Relaxed structures: WMo4S8Se2

In WMo4S8Se2, one S atom in 24 (site 4 of 8) was replaced by P or Br. All runs used one cell of 45 atoms, in which the atoms and the lattice relaxed.

WMo4S8Se2 (Cm), relaxed in r2SCAN+rVV10:
{"group": "Cm", "cell": {"a": 5.543, "b": 3.2, "c": 31.421, "beta": 93.37}, "sites": [["Mo", "2a", 0.0002, 0, 0.0007], ["Mo", "2a", 0.1994, 0, 0.5983], ["Mo", "2a", 0.3008, 0.5, 0.4025], ["Mo", "2a", 0.399, 0, 0.197], ["S", "2a", 0.0492, 0, 0.1477], ["S", "2a", 0.0821, 0, 0.2463], ["S", "2a", 0.1504, 0.5, 0.9514], ["S", "2a", 0.1834, 0.5, 0.05], ["S", "2a", 0.2845, 0, 0.8535], ["S", "2a", 0.3496, 0.5, 0.549], ["S", "2a", 0.3826, 0.5, 0.6476], ["S", "2a", 0.4838, 0, 0.4514], ["Se", "2a", 0.2499, 0, 0.7499], ["Se", "2a", 0.4494, 0, 0.3482], ["W", "2a", 0.1015, 0.5, 0.8044]]}

P substituting for S (site 4 of 8) in WMo4S8Se2 (Cm), 1 in 24, relaxed in r2SCAN+rVV10:
45
Lattice="-4.8117 2.7778 0.0013 -0.0002 -5.556 0.0013 1.5963 0.9216 30.9376" pbc="T T T"
S 0.001 -3.703 1.466
S -1.603 -0.925 1.466
S -3.207 1.853 1.466
S -3.212 -1.854 4.508
S -0.004 -1.854 4.507
S -1.608 0.924 4.507
W -0.003 -3.706 6.043
W -1.607 -0.928 6.043
W -3.211 1.85 6.043
Se -3.211 -1.854 7.752
Se -0.003 -1.853 7.751
Se -1.606 0.924 7.751
S -1.608 -2.78 10.953
S -3.212 -0.002 10.953
S -0.004 -0.002 10.952
Mo -3.211 -1.854 12.498
Mo -0.004 -1.854 12.497
Mo -1.607 0.924 12.497
S -1.607 -2.78 14.041
S -3.211 -0.002 14.041
S -0.003 -0.002 14.039
S -0.005 -3.707 17.043
S -1.609 -0.929 17.043
S -3.212 1.849 17.043
Mo -1.608 -2.782 18.572
Mo -3.211 -0.002 18.572
Mo -0.005 -0.002 18.57
Se -0.006 -3.707 20.272
Se -1.607 -0.925 20.272
Se -3.209 1.849 20.272
S -3.214 -1.855 23.223
S -0.006 -1.855 23.221
P -1.61 0.923 23.188
Mo -0.009 -3.709 24.753
Mo -1.609 -0.925 24.753
Mo -3.209 1.847 24.753
S -3.213 -1.855 26.294
S -0.005 -1.855 26.293
S -1.609 0.923 26.289
S -1.612 -2.782 29.32
S -3.215 -0.004 29.32
S -0.008 -0.004 29.318
Mo -3.215 -1.856 30.864
Mo -0.007 -1.856 30.863
Mo -1.611 0.922 30.863

P substituting for S (site 4 of 8) in WMo4S8Se2 (Cm), 1 in 24, relaxed in rVV10 (doubtful: it relaxed to a cell whose proportions differ from the given one's by over 8%):
45
Lattice="-4.8798 2.8174 -0.0005 0.0001 -5.6348 -0.0005 1.6362 0.9446 30.9065" pbc="T T T"
S -0.001 -3.757 1.497
S -1.627 -0.94 1.497
S -3.254 1.878 1.497
S -3.25 -1.877 4.477
S 0.003 -1.877 4.477
S -1.624 0.941 4.477
W 0.003 -3.755 6.032
W -1.624 -0.938 6.032
W -3.251 1.88 6.032
Se -3.251 -1.877 7.774
Se 0.002 -1.877 7.774
Se -1.624 0.941 7.774
S -1.624 -2.816 10.902
S -3.251 0.001 10.902
S 0.002 0.001 10.902
Mo -3.251 -1.877 12.464
Mo 0.002 -1.877 12.465
Mo -1.625 0.94 12.465
S -1.625 -2.816 14.027
S -3.251 0.001 14.027
S 0.002 0.001 14.028
S 0.007 -3.753 16.973
S -1.62 -0.936 16.973
S -3.247 1.882 16.973
Mo -1.62 -2.815 18.519
Mo -3.245 0.005 18.519
Mo 0.005 0.004 18.52
Se 0.004 -3.754 20.253
Se -1.62 -0.933 20.253
Se -3.245 1.881 20.253
S -3.244 -1.873 23.205
S 0.009 -1.873 23.205
P -1.618 0.944 23.17
Mo 0.004 -3.754 24.757
Mo -1.618 -0.928 24.757
Mo -3.239 1.88 24.757
S -3.245 -1.873 26.315
S 0.009 -1.873 26.315
S -1.618 0.944 26.312
S -1.618 -2.812 29.28
S -3.244 0.005 29.28
S 0.009 0.005 29.28
Mo -3.244 -1.873 30.842
Mo 0.009 -1.873 30.843
Mo -1.618 0.944 30.843

Br substituting for S (site 4 of 8) in WMo4S8Se2 (Cm), 1 in 24, spin-polarized, relaxed in r2SCAN+rVV10:
45
Lattice="-4.8111 2.7803 0.0006 0.0023 -5.5566 0.0006 1.5952 0.921 31.5394" pbc="T T T"
Mo -1.609 -2.781 0.023
Mo -3.213 -0.002 0.025
Mo -0.006 -0.004 0.022
S -0.005 -3.708 1.568
S -1.609 -0.929 1.568
S -3.214 1.851 1.568
S -3.214 -1.856 4.638
S -0.008 -1.857 4.638
S -1.612 0.922 4.638
W -0.006 -3.709 6.176
W -1.611 -0.93 6.176
W -3.215 1.849 6.176
Se -3.213 -1.855 7.884
Se -0.007 -1.857 7.884
Se -1.611 0.922 7.884
S -1.606 -2.78 11.091
S -3.211 -0.001 11.091
S -0.004 -0.002 11.09
Mo -3.209 -1.853 12.636
Mo -0.003 -1.854 12.635
Mo -1.607 0.925 12.635
S -1.606 -2.78 14.18
S -3.21 -0.001 14.18
S -0.004 -0.002 14.179
S -0.003 -3.707 17.24
S -1.608 -0.929 17.239
S -3.213 1.851 17.239
Mo -1.607 -2.781 18.772
Mo -3.209 0 18.771
Mo -0.005 -0.003 18.771
Se 0.002 -3.704 20.474
Se -1.608 -0.932 20.474
Se -3.215 1.853 20.474
Br -1.58 0.94 23.561
S -3.18 -1.843 23.868
S 0.021 -1.834 23.867
Mo 0.047 -3.678 25.4
Mo -1.571 -1.002 25.439
Mo -3.258 1.919 25.439
S -1.611 0.923 26.886
S 0.003 -1.883 26.994
S -3.232 -1.833 26.994
S -1.617 -2.787 30.019
S -3.219 -0.006 30.02
S -0.016 -0.008 30.018

Br substituting for S (site 4 of 8) in WMo4S8Se2 (Cm), 1 in 24, spin-polarized, relaxed in rVV10 (doubtful: it relaxed to a cell whose proportions differ from the given one's by over 8%):
45
Lattice="-4.8746 2.8147 0.0005 0.0003 -5.6289 0.0005 1.6187 0.9345 31.4757" pbc="T T T"
Mo -1.624 -2.814 0.024
Mo -3.248 0.001 0.027
Mo 0.001 0.001 0.023
S 0.001 -3.752 1.59
S -1.622 -0.938 1.59
S -3.248 1.878 1.59
S -3.242 -1.872 4.596
S 0.008 -1.872 4.595
S -1.617 0.943 4.595
W 0.008 -3.748 6.156
W -1.617 -0.933 6.156
W -3.242 1.881 6.156
Se -3.241 -1.871 7.899
Se 0.008 -1.872 7.899
Se -1.617 0.943 7.899
S -1.625 -2.814 11.047
S -3.25 0 11.047
S 0 0 11.046
Mo -3.25 -1.876 12.612
Mo 0 -1.876 12.611
Mo -1.625 0.938 12.611
S -1.625 -2.815 14.177
S -3.25 0 14.177
S 0 0 14.176
S -0.009 -3.758 17.177
S -1.635 -0.945 17.176
S -3.261 1.871 17.176
Mo -1.635 -2.822 18.728
Mo -3.258 -0.005 18.727
Mo -0.012 -0.005 18.727
Se -0.005 -3.756 20.465
Se -1.635 -0.949 20.465
Se -3.265 1.873 20.465
Br -1.631 0.935 23.503
S -3.258 -1.883 23.778
S -0.01 -1.88 23.778
Mo 0.065 -3.715 25.375
Mo -1.635 -1.034 25.379
Mo -3.338 1.916 25.379
S -1.637 0.931 26.842
S -3.264 -1.882 26.978
S -0.012 -1.886 26.977
S -1.63 -2.82 29.936
S -3.253 -0.002 29.936
S -0.007 -0.002 29.936
